Tetragonal Ru2ZnGe from first principles

The starting structure is that of RuGa (Pm-3m), with Ga replaced by equal parts of Zn and Ge in one ordered arrangement.

We optimised the atoms and lattice with plane-wave r2SCAN in VASP, keeping the symmetry. For comparison we relaxed it with the machine-learned potential SevenNet-l3i5.

Computing times, on virtual CPUs of a shared Intel Xeon server
Method | k-points | One run
r2SCAN (VASP) | 12×12×6 | not given
r2SCAN (GPAW) | 12×12×6 | 2 min on 8 CPUs
r2SCAN+rVV10 (VASP) | 12×12×6 | not given
SevenNet-l3i5 | n/a | under 1 s on 1 CPU
One run is the wall time to compute the 4-atom cell from scratch, at fixed geometry with those k-points, plus any analysis of its bands, orbitals and charges, which differs between methods.

The Fermi velocity is from interpolated bands, which at times puts it 10 to 20% too low. The density of states is a broadened average over interpolated bands, and can be 20% or more from the value at the Fermi level itself.

The crystal is tetragonal (P4/mmm). Its primitive cell in extended XYZ format, in Å:
4
Lattice="2.9949 0 0 0 2.9949 0 0 0 6.0264" pbc="T T T"
Zn 0 0 3.013
Ge 0 0 0
Ru 1.497 1.497 1.426
Ru 1.497 1.497 4.601

At 0 K, SevenNet-l3i5 finds almost no stiffness against one strain.

Property | r2SCAN | SevenNet-l3i5
Formation energy (eV/atom) | −0.116 | −0.100
Volume per atom (Å³) | 13.51 | 14.11
Density of states at E_F (states/eV per atom) | 0.97 | n/a
Mean Fermi velocity (10⁵ m/s) | 3.8 | n/a

It has no band gap in r2SCAN, and the states at the Fermi level are mainly Ru d.